Crystal record: NbReS4 (P-3m1)

This crystal was modelled from MoReS4 (P-3m1; itself made from MoS2 by substitution) by replacing Mo by Nb.

PBE+D3(BJ): plane-wave DFT (GPAW), gave the structure

Computing times, on virtual CPUs of a shared server
Method | k-points | One run
PBE+D3(BJ) (GPAW) | 12×12×2 | 5.4 min on 8 CPUs
One run is the wall time to compute the 12-atom cell from scratch, at fixed geometry with those k-points, plus any analysis of its bands, orbitals and charges, which differs between methods.

A machine-learned potential finds that this structure, once disturbed, distorts and gains at least 29 meV per atom. The density of states is a broadened average over interpolated bands, and can be 20% or more from the value at the Fermi level itself. The formation energy's elemental references include the S8 molecule. The spins were started parallel, and another order may lie lower.

The crystal is trigonal, P-3m1 (No. 164), with a = 3.263 Å, c = 23.291 Å. Its sites are S 2d (2/3, 1/3, 0.0609), 2d (2/3, 1/3, 0.1877), 2d (1/3, 2/3, 0.4395), 2d (1/3, 2/3, 0.3043); Nb 2d (2/3, 1/3, 0.3723); Re 2d (1/3, 2/3, 0.1240).

Method | Formation energy (eV/atom) | Spin moment per atom (μB) | Volume per atom (Å³) | Density of states within 0.4 eV of E_F (states/eV per atom)
PBE+D3(BJ) | −0.801 | 0.07 | 17.90 | 0.70

It has no band gap in PBE+D3(BJ), and the states at the Fermi level are mainly Re d and Nb d.